Computed properties of Cd3Hg3Se2Te4 (C222)

Cd3Hg3Se2Te4 was modelled from Hg3SeTe2 (I-4m2; itself made from HgTe by substitution) by replacing 50% of the Hg by Cd in an ordered pattern.

How was it computed?
Our DFT code relaxed the cell in r2SCAN, with our DFT code's soft PAW datasets, plane waves to 500 eV, Gaussian smearing of 0.02 eV. That geometry also served for the hybrid HSE06 (VASP). A copy was also relaxed with PBEsol (our DFT code).

Computing times, on virtual CPUs of a shared AMD EPYC server
Method | k-points | One run
r2SCAN (our DFT code) | 4×4×4 | 2.2 min on 2 CPUs
r2SCAN (VASP) | 4×4×4 | not given
PBEsol (our DFT code) | 4×4×4 | 1.8 min on 1 CPU
r2SCAN+D3(BJ)-ATM (our DFT code) | 4×4×4 | 2 min on 1 CPU
HSE06 (VASP) | 2×2×2 | not given
PBE0 (VASP) | 2×2×2 | not given
One run is the wall time to compute the 12-atom cell from scratch, at fixed geometry with those k-points, plus any analysis of its bands, orbitals and charges, which differs between methods.

Spin-orbit coupling is left out of the properties listed below, though the crystal holds Hg and Te.

Where are the atoms?
The crystal is orthorhombic (C222). Its primitive cell in extended XYZ format, in Å:
12
Lattice="4.5556 0 -4.5556 -4.5546 0 -4.5546 2.2773 9.6076 2.2773" pbc="T T T"
Se 2.286 4.804 -4.563
Se 2.27 4.804 0.007
Te 4.56 7.93 -2.243
Te -0.004 7.93 -2.312
Te -0.034 1.678 -6.837
Te 0.035 1.678 -2.273
Cd 2.278 3.414 -2.278
Cd 0 0 0
Cd 0.001 6.194 -4.555
Hg -2.277 3.277 -2.277
Hg 0.001 0 -4.555
Hg 0 6.331 0

What is known of its stability?
At 0 K, r2SCAN finds no imaginary vibration at the zone centre. Its r2SCAN energy of mixing from Hg3SeTe2 and Cd3SeTe2 in the I-4m2 structure is +5 meV/atom.

What does the calculation predict?
Band gap (eV): r2SCAN gives 0.20, HSE06 gives 0.61, PBEsol gives 0.00
Formation energy (eV/atom): r2SCAN gives −0.411, PBEsol gives −0.293
Volume per atom (Å³): r2SCAN gives 33.22, PBEsol gives 32.31
Bulk modulus (GPa): PBEsol gives 44

The r2SCAN gap is so narrow that the bands may be crossed or inverted. PBE0 typically makes a semiconductor's gap 0.5 eV too wide. The hybrid PBE0 in the program VASP disagrees on the band gap, giving 1.16 eV.